Orthorhombic GeSc2Se3S from first principles

GeSc2Se3S was derived from GeSb2Te4 (I-4m2) by replacing Sb by Sc, then replacing Te by Se, then replacing 25% of the Se by S in an ordered pattern.

The geometry is from PBE (VASP, 500 eV cutoff) under symmetry constraints. Single-point runs followed with LDA (GPAW). Values from the machine-learned potential PET-OMAD-S follow a separate relaxation.

Computing times, on virtual CPUs of a shared server
Method | k-points | One run
PBE (VASP) | 6×6×6 | not given
LDA (GPAW) | 6×6×6 | 4.7 min on 2 CPUs
PET-OMAD-S | n/a | under 1 s on 1 CPU
One run is the wall time to compute the 7-atom cell from scratch, at fixed geometry with those k-points, plus any analysis of its bands, orbitals and charges, which differs between methods.

The formation energy's elemental references include the S8 molecule. In PBE, the valence edge lies off the points of symmetry and was only roughly located, which at times puts the hole mass 10% or more off.

Property | Method and value
Band gap (eV) | PBE gives 0.49, LDA gives 0.40
Formation energy (eV/atom) | PBE gives −1.223, PET-OMAD-S gives −1.266
Volume per atom (Å³) | PBE gives 23.17, PET-OMAD-S gives 22.08
Harmonic-mean electron mass (m_e) | PBE gives 0.462
Harmonic-mean hole mass (m_e) | PBE gives 0.50

In PBE the gap is indirect; the valence edge is mainly Se p; the conduction edge is mainly Sc d.

At 0 K, PET-OMAD-S finds it unstable, with imaginary vibration at the zone centre (down to 65i cm⁻¹). Its PBE energy of mixing from GeSc2Se4 and GeSc2S4 in the I-4m2 structure is +5 meV/atom.

The crystal is orthorhombic (Imm2). Its primitive cell in POSCAR format:
GeSc2Se3S
1.0
-2.7168 2.7271 5.4727
2.7168 -2.7271 5.4727
2.7168 2.7271 -5.4727
Ge Sc S Se
1 2 1 3
Direct
0.9958 0.9958 0
0.4999 0.4999 0
0.2557 0.7557 0.5
0.4894 0.9894 0.5
0.2583 0.2583 0
0.0069 0.5069 0.5
0.7441 0.7441 0

Ge has 2 S at 2.73 and 4 Se at 2.72 to 2.87 Å.